Monoclinic Bi5SbAs6 from first principles

Bi5SbAs6 was modelled from SbAs (C2/m; itself made from Sb by substitution) by replacing 83.3% of the Sb by Bi in an ordered pattern.

The DFT code relaxed the cell in PBE, with the DFT code's soft PAW datasets, plane waves to 420 eV, Gaussian smearing of 0.1 eV. A copy was also relaxed with the machine-learned potential SevenNet-l3i5.

Computing times, on virtual CPUs of a shared Intel Xeon (Granite Rapids) server
Method | k-points | One run
PBE | 5×5×5 | 5.9 min on 1 CPU
SevenNet-l3i5 | n/a | under 1 s on 1 CPU
One run is the wall time to compute the 12-atom cell from scratch, at fixed geometry with those k-points, plus any analysis of its bands, orbitals and charges, which differs between methods.

The density of states is a broadened average over interpolated bands, and can be 20% or more from the value at the Fermi level itself.

The crystal is monoclinic (Cm). Its primitive cell in POSCAR format:
Bi5SbAs6
1.0
2.3998 0 -6.8624
-4.0544 -6.2813 0.0205
-4.0544 6.2813 0.0205
As Bi Sb
6 5 1
Direct
0.5997 0.334 0.3323
0.5997 0.6657 0.0006
0.6066 0.9892 0.6558
0.4024 0.667 0.6701
0.4024 0.0034 0.3336
0.3981 0.3414 0.008
0.1404 0.8593 0.8545
0.1404 0.1879 0.5259
0.1405 0.5325 0.1992
0.8551 0.14 0.1388
0.8551 0.4721 0.8067
0.8596 0.8077 0.4743

Method | Formation energy (eV/atom) | Volume per atom (Å³) | Bulk modulus (GPa) | Density of states within 0.4 eV of E_F (states/eV per atom)
PBE | 0.057 | 29.08 | n/a | 0.22
SevenNet-l3i5 | 0.046 | 30.02 | 26 | n/a

It has no band gap in PBE, and the states at the Fermi level are mainly As p and Bi p.

At 0 K, SevenNet-l3i5 finds no imaginary vibration at the zone centre. In PBE it is unstable against its elements.